GaVGe2 (P63mc)

The starting structure is that of SiC (P6_3mc), with Si replaced by equal parts of Ga and V and C replaced by Ge in one ordered arrangement.

The geometry is from PBE (420 eV cutoff) under symmetry constraints. Values from r2SCAN follow a separate relaxation.

Computing times, on virtual CPUs of a shared Intel Xeon (Granite Rapids) server
Method | k-points | One run
PBE | 11×11×4 | 95 s on 1 CPU
r2SCAN | 11×11×4 | 2.3 min on 1 CPU
One run is the wall time to compute the 8-atom cell from scratch, at fixed geometry with those k-points, plus any analysis of its bands, orbitals and charges, which differs between methods.

A machine-learned potential finds that this structure, once disturbed, distorts and gains at least 270 meV per atom. The density of states is a broadened average over interpolated bands, and can be 20% or more from the value at the Fermi level itself.

The crystal is hexagonal (P63mc). Its primitive cell in JSON:
{"lattice_angstrom": [[3.9922, 0.0, 0.0], [-1.9961, 3.4574, 0.0], [0.0, 0.0, 10.7612]], "species": ["V", "V", "Ga", "Ga", "Ge", "Ge", "Ge", "Ge"], "fractional": [[0.6667, 0.3333, 0.0222], [0.3333, 0.6667, 0.5222], [0.0, 0.0, 0.66], [0.0, 0.0, 0.16], [0.6667, 0.3333, 0.7684], [0.3333, 0.6667, 0.2684], [0.0, 0.0, 0.4254], [0.0, 0.0, 0.9254]]}

In PBE it is unstable against its elements.

Property | Method and value
Formation energy (eV/atom) | PBE gives 0.316, r2SCAN gives 0.351
Volume per atom (Å³) | PBE gives 18.57, r2SCAN gives 18.00
Density of states at E_F (states/eV per atom) | PBE gives 0.66, r2SCAN gives 0.54

It has no band gap in PBE, and the states at the Fermi level are mainly V d. The machine-learned potential SevenNet-0 has no result, as it relaxes the parent to another structure.